Relaxed structures: Pt6GeSi2

Biaxial strain was applied to Pt6GeSi2 in the (001) plane. Positive strain is tensile. The atoms and the rest of the lattice relaxed, so that the only stress is the imposed one.

Pt6GeSi2 (Fmmm), relaxed in PBEsol (GPAW):
{"group": "Fmmm", "cell": {"a": 5.578, "b": 6.051, "c": 16.772}, "sites": [["Ge", "4a", 0, 0, 0], ["Pt", "8f", 0.25, 0.25, 0.25], ["Pt", "16j", 0.25, 0.25, 0.0857], ["Si", "8i", 0, 0, 0.3325]]}

Pt6GeSi2 (Fmmm), -0.8% biaxial strain in the (001) plane, relaxed in r2SCAN (VASP):
{"group": "Fmmm", "cell": {"a": 5.553, "b": 6.007, "c": 16.926}, "sites": [["Ge", "4a", 0, 0, 0], ["Pt", "8f", 0.25, 0.25, 0.25], ["Pt", "16j", 0.25, 0.25, 0.086], ["Si", "8i", 0, 0, 0.3324]]}

Pt6GeSi2 (Fmmm), -0.8% biaxial strain in the (001) plane, relaxed in PBEsol (GPAW):
{"group": "Fmmm", "cell": {"a": 5.533, "b": 6.002, "c": 16.866}, "sites": [["Ge", "4a", 0, 0, 0], ["Pt", "8f", 0.25, 0.25, 0.25], ["Pt", "16j", 0.25, 0.25, 0.0859], ["Si", "8i", 0, 0, 0.3324]]}

Pt6GeSi2 (Fmmm), +0.8% biaxial strain in the (001) plane, relaxed in r2SCAN (VASP):
{"group": "Fmmm", "cell": {"a": 5.642, "b": 6.104, "c": 16.753}, "sites": [["Ge", "4a", 0, 0, 0], ["Pt", "8f", 0.25, 0.25, 0.25], ["Pt", "16j", 0.25, 0.25, 0.0857], ["Si", "8i", 0, 0, 0.3326]]}

Pt6GeSi2 (Fmmm), +0.8% biaxial strain in the (001) plane, relaxed in PBEsol (GPAW):
{"group": "Fmmm", "cell": {"a": 5.622, "b": 6.099, "c": 16.687}, "sites": [["Ge", "4a", 0, 0, 0], ["Pt", "8f", 0.25, 0.25, 0.25], ["Pt", "16j", 0.25, 0.25, 0.0856], ["Si", "8i", 0, 0, 0.3326]]}

Pt6GeSi2 (Fmmm), +1.6% biaxial strain in the (001) plane, relaxed in r2SCAN (VASP):
{"group": "Fmmm", "cell": {"a": 5.687, "b": 6.152, "c": 16.676}, "sites": [["Ge", "4a", 0, 0, 0], ["Pt", "8f", 0.25, 0.25, 0.25], ["Pt", "16j", 0.25, 0.25, 0.0855], ["Si", "8i", 0, 0, 0.3326]]}

Pt6GeSi2 (Fmmm), +1.6% biaxial strain in the (001) plane, relaxed in PBEsol (GPAW):
{"group": "Fmmm", "cell": {"a": 5.667, "b": 6.148, "c": 16.607}, "sites": [["Ge", "4a", 0, 0, 0], ["Pt", "8f", 0.25, 0.25, 0.25], ["Pt", "16j", 0.25, 0.25, 0.0854], ["Si", "8i", 0, 0, 0.3326]]}

Pt6GeSi2 (Fmmm), +1.6% biaxial strain in the (001) plane, other dimensions held, relaxed in r2SCAN (VASP):
{"group": "Fmmm", "cell": {"a": 5.687, "b": 6.152, "c": 16.835}, "sites": [["Ge", "4a", 0, 0, 0], ["Pt", "8f", 0.25, 0.25, 0.25], ["Pt", "16j", 0.25, 0.25, 0.0857], ["Si", "8i", 0, 0, 0.3326]]}

Pt6GeSi2 (Fmmm), +1.6% biaxial strain in the (001) plane, other dimensions held, relaxed in PBEsol (GPAW):
{"group": "Fmmm", "cell": {"a": 5.667, "b": 6.148, "c": 16.772}, "sites": [["Ge", "4a", 0, 0, 0], ["Pt", "8f", 0.25, 0.25, 0.25], ["Pt", "16j", 0.25, 0.25, 0.0856], ["Si", "8i", 0, 0, 0.3326]]}
